Relaxed structures: ScInAl2O6

In ScInAl2O6, one Al atom in 8 (site 1 of 2) was replaced by Ti or Zn. All runs used one cell of 40 atoms, in which the atoms and the lattice relaxed.

Ti substituting for Al (site 1 of 2) in ScInAl2O6 (R3), 1 in 8, spin-polarized, relaxed in PBEsol:
{"group": "R3", "cell": {"a": 10.259, "c": 13.356}, "sites": [["Al", "3a", 0, 0, 0.3489], ["Al", "9b", 0.0006, 0.5004, 0.8527], ["Al", "9b", 0.0006, 0.5004, 0.3494], ["In", "3a", 0, 0, 0.1308], ["In", "9b", 0.0039, 0.5018, 0.1298], ["O", "9b", 0.0041, 0.8101, 0.59], ["O", "9b", 0.0063, 0.3114, 0.5883], ["O", "9b", 0.0064, 0.7007, 0.0892], ["O", "9b", 0.0084, 0.2018, 0.0869], ["O", "9b", 0.025, 0.1612, 0.751], ["O", "9b", 0.0253, 0.8637, 0.2573], ["O", "9b", 0.1741, 0.0372, 0.421], ["O", "9b", 0.1788, 0.1495, 0.9263], ["Sc", "3a", 0, 0, 0.6329], ["Sc", "9b", 0.1676, 0.3358, 0.9694], ["Ti", "3a", 0, 0, 0.8539]]}
